Relaxed structures: Cr3Hf2ZrN6

Shear strain was applied to Cr3Hf2ZrN6 between [010] and [100]. The strain is the decrease of the right angle between them, in hundredths of a radian. Indices refer to the conventional cell of the ordered crystal (Amm2). Only the atoms relaxed in the strained cells.

Cr3Hf2ZrN6 (Amm2), +1.5% shear strain between [010] and [100], spin-polarized, relaxed in PBEsol (VASP):
{"group": "C2", "cell": {"a": 4.368, "b": 12.923, "c": 4.366, "beta": 90.86}, "sites": [["Cr", "2a", 0, 0.002, 0], ["Cr", "2a", 0, 0.6631, 0], ["Cr", "2b", 0, 0.4998, 0.5], ["Hf", "2b", 0, 0.1572, 0.5], ["Hf", "2b", 0, 0.8357, 0.5], ["N", "2a", 0, 0.1622, 0], ["N", "2a", 0, 0.5105, 0], ["N", "2a", 0, 0.8349, 0], ["N", "2b", 0, 0.3342, 0.5], ["N", "2b", 0, 0.6613, 0.5], ["N", "2b", 0, 0.9976, 0.5], ["Zr", "2a", 0, 0.3416, 0]]}

Cr3Hf2ZrN6 (Amm2), +3% shear strain between [010] and [100], spin-polarized, relaxed in PBEsol (VASP):
{"group": "C2", "cell": {"a": 4.369, "b": 12.923, "c": 4.367, "beta": 91.72}, "sites": [["Cr", "2a", 0, 0.0019, 0], ["Cr", "2a", 0, 0.6631, 0], ["Cr", "2b", 0, 0.4998, 0.5], ["Hf", "2b", 0, 0.1572, 0.5], ["Hf", "2b", 0, 0.8356, 0.5], ["N", "2a", 0, 0.1622, 0], ["N", "2a", 0, 0.5105, 0], ["N", "2a", 0, 0.8349, 0], ["N", "2b", 0, 0.3342, 0.5], ["N", "2b", 0, 0.6612, 0.5], ["N", "2b", 0, 0.9976, 0.5], ["Zr", "2a", 0, 0.3416, 0]]}

Cr3Hf2ZrN6 (Amm2), +4.5% shear strain between [010] and [100], spin-polarized, relaxed in PBEsol (VASP):
{"group": "C2", "cell": {"a": 4.369, "b": 12.923, "c": 4.367, "beta": 92.58}, "sites": [["Cr", "2a", 0, 0.0019, 0], ["Cr", "2a", 0, 0.6633, 0], ["Cr", "2b", 0, 0.4998, 0.5], ["Hf", "2b", 0, 0.1572, 0.5], ["Hf", "2b", 0, 0.8355, 0.5], ["N", "2a", 0, 0.1621, 0], ["N", "2a", 0, 0.5106, 0], ["N", "2a", 0, 0.835, 0], ["N", "2b", 0, 0.3342, 0.5], ["N", "2b", 0, 0.6612, 0.5], ["N", "2b", 0, 0.9975, 0.5], ["Zr", "2a", 0, 0.3416, 0]]}
